Relaxed structures: MgZrIrAl

In MgZrIrAl, one Zr atom in 8 was replaced by Y or Ta. All runs used one cell of 32 atoms, in which the atoms and the lattice relaxed.

Y substituting for Zr in MgZrIrAl (F-43m), 1 in 8, relaxed in r2SCAN (VASP):
{"group": "F-43m", "cell": {"a": 12.892}, "sites": [["Al", "4a", 0, 0, 0], ["Al", "4b", 0, 0, 0.5], ["Al", "24g", 0.0011, 0.25, 0.25], ["Ir", "16e", 0.121, 0.121, 0.879], ["Ir", "16e", 0.125, 0.125, 0.375], ["Mg", "16e", 0.1238, 0.1238, 0.6238], ["Mg", "16e", 0.1244, 0.1244, 0.1244], ["Y", "4d", 0.25, 0.25, 0.75], ["Zr", "4c", 0.25, 0.25, 0.25], ["Zr", "24f", 0, 0, 0.2499]]}

Y substituting for Zr in MgZrIrAl (F-43m), 1 in 8, relaxed in PBEsol (VASP):
{"group": "F-43m", "cell": {"a": 12.838}, "sites": [["Al", "4a", 0, 0, 0], ["Al", "4b", 0, 0, 0.5], ["Al", "24g", 0.001, 0.25, 0.25], ["Ir", "16e", 0.1211, 0.1211, 0.8789], ["Ir", "16e", 0.125, 0.125, 0.375], ["Mg", "16e", 0.1239, 0.1239, 0.6239], ["Mg", "16e", 0.1244, 0.1244, 0.1244], ["Y", "4d", 0.25, 0.25, 0.75], ["Zr", "4c", 0.25, 0.25, 0.25], ["Zr", "24f", 0, 0, 0.2499]]}

Ta substituting for Zr in MgZrIrAl (F-43m), 1 in 8, spin-polarized, relaxed in r2SCAN (VASP):
{"group": "F-43m", "cell": {"a": 12.825}, "sites": [["Al", "4a", 0, 0, 0], ["Al", "4b", 0, 0, 0.5], ["Al", "24g", 0, 0.25, 0.25], ["Ir", "16e", 0.1245, 0.1245, 0.3755], ["Ir", "16e", 0.1299, 0.1299, 0.8701], ["Mg", "16e", 0.1259, 0.1259, 0.1259], ["Mg", "16e", 0.126, 0.126, 0.626], ["Ta", "4d", 0.25, 0.25, 0.75], ["Zr", "4c", 0.25, 0.25, 0.25], ["Zr", "24f", 0, 0, 0.2496]]}

Ta substituting for Zr in MgZrIrAl (F-43m), 1 in 8, spin-polarized, relaxed in PBEsol (VASP):
{"group": "F-43m", "cell": {"a": 12.775}, "sites": [["Al", "4a", 0, 0, 0], ["Al", "4b", 0, 0, 0.5], ["Al", "24g", 0.0002, 0.25, 0.25], ["Ir", "16e", 0.1246, 0.1246, 0.3754], ["Ir", "16e", 0.1297, 0.1297, 0.8703], ["Mg", "16e", 0.1258, 0.1258, 0.1258], ["Mg", "16e", 0.1259, 0.1259, 0.6259], ["Ta", "4d", 0.25, 0.25, 0.75], ["Zr", "4c", 0.25, 0.25, 0.25], ["Zr", "24f", 0, 0, 0.2496]]}
